Relaxed structures: PdZn2

In PdZn2, every Zn atom was replaced by Cu, Ag or Cd. Each began in the structure of PdZn2, and the atoms and the lattice relaxed within its symmetry.

PdZn2 (P-3m1), relaxed in LDA (VASP):
{"group": "P-3m1", "cell": {"a": 2.78, "c": 6.178}, "sites": [["Pd", "1a", 0, 0, 0], ["Zn", "2d", "1/3", "2/3", 0.3282]]}

PdZn2 (P-3m1), relaxed in vdW-DF3-opt2 (Quantum ESPRESSO):
{"group": "P-3m1", "cell": {"a": 2.841, "c": 6.23}, "sites": [["Pd", "1a", 0, 0, 0], ["Zn", "2d", "1/3", "2/3", 0.328]]}

PdCu2 (P-3m1), relaxed in r2SCAN (our DFT code):
{"group": "P-3m1", "cell": {"a": 2.662, "c": 6.254}, "sites": [["Cu", "2d", "1/3", "2/3", 0.3426], ["Pd", "1a", 0, 0, 0]]}

PdCu2 (P-3m1), relaxed in LDA (VASP):
{"group": "P-3m1", "cell": {"a": 2.619, "c": 6.171}, "sites": [["Cu", "2d", "1/3", "2/3", 0.3426], ["Pd", "1a", 0, 0, 0]]}

PdCu2 (P-3m1), relaxed in HSE06 (our DFT code):
{"group": "P-3m1", "cell": {"a": 2.682, "c": 6.327}, "sites": [["Cu", "2d", "1/3", "2/3", 0.3407], ["Pd", "1a", 0, 0, 0]]}

PdAg2 (P-3m1), relaxed in r2SCAN (our DFT code):
{"group": "P-3m1", "cell": {"a": 2.852, "c": 6.962}, "sites": [["Ag", "2d", "1/3", "2/3", 0.3288], ["Pd", "1a", 0, 0, 0]]}

PdAg2 (P-3m1), relaxed in PBEsol (our DFT code):
{"group": "P-3m1", "cell": {"a": 2.817, "c": 6.908}, "sites": [["Ag", "2d", "1/3", "2/3", 0.3294], ["Pd", "1a", 0, 0, 0]]}

PdAg2 (P-3m1), relaxed in LDA (VASP):
{"group": "P-3m1", "cell": {"a": 2.786, "c": 6.835}, "sites": [["Ag", "2d", "1/3", "2/3", 0.3298], ["Pd", "1a", 0, 0, 0]]}

PdAg2 (P-3m1), relaxed in HSE06 (our DFT code):
{"group": "P-3m1", "cell": {"a": 2.872, "c": 6.98}, "sites": [["Ag", "2d", "1/3", "2/3", 0.3276], ["Pd", "1a", 0, 0, 0]]}

PdCd2 (P-3m1), relaxed in PBEsol (our DFT code):
{"group": "P-3m1", "cell": {"a": 3.004, "c": 6.938}, "sites": [["Cd", "2d", "1/3", "2/3", 0.3124], ["Pd", "1a", 0, 0, 0]]}

PdCd2 (P-3m1), relaxed in LDA (VASP):
{"group": "P-3m1", "cell": {"a": 2.968, "c": 6.891}, "sites": [["Cd", "2d", "1/3", "2/3", 0.3138], ["Pd", "1a", 0, 0, 0]]}

PdCd2 (P-3m1), relaxed in vdW-DF3-opt2 (Quantum ESPRESSO):
{"group": "P-3m1", "cell": {"a": 3.049, "c": 6.987}, "sites": [["Cd", "2d", "1/3", "2/3", 0.3115], ["Pd", "1a", 0, 0, 0]]}

PdCd2 (P-3m1), relaxed in HSE06 (our DFT code):
{"group": "P-3m1", "cell": {"a": 3.094, "c": 6.9}, "sites": [["Cd", "2d", "1/3", "2/3", 0.3098], ["Pd", "1a", 0, 0, 0]]}

PdAg2 (P-3m1), held on the lattice of PdZn2, relaxed in r2SCAN (our DFT code):
{"group": "P-3m1", "cell": {"a": 2.826, "c": 6.266}, "sites": [["Ag", "2d", "1/3", "2/3", 0.3314], ["Pd", "1a", 0, 0, 0]]}

PdAg2 (P-3m1), held on the lattice of PdZn2, relaxed in PBEsol (our DFT code):
{"group": "P-3m1", "cell": {"a": 2.805, "c": 6.255}, "sites": [["Ag", "2d", "1/3", "2/3", 0.3316], ["Pd", "1a", 0, 0, 0]]}

PdAg2 (P-3m1), held on the lattice of PdZn2, relaxed in LDA (VASP):
{"group": "P-3m1", "cell": {"a": 2.78, "c": 6.178}, "sites": [["Ag", "2d", "1/3", "2/3", 0.3318], ["Pd", "1a", 0, 0, 0]]}

PdAg2 (P-3m1), held on the lattice of PdZn2, relaxed in HSE06 (our DFT code):
{"group": "P-3m1", "cell": {"a": 2.883, "c": 6.266}, "sites": [["Ag", "2d", "1/3", "2/3", 0.3309], ["Pd", "1a", 0, 0, 0]]}
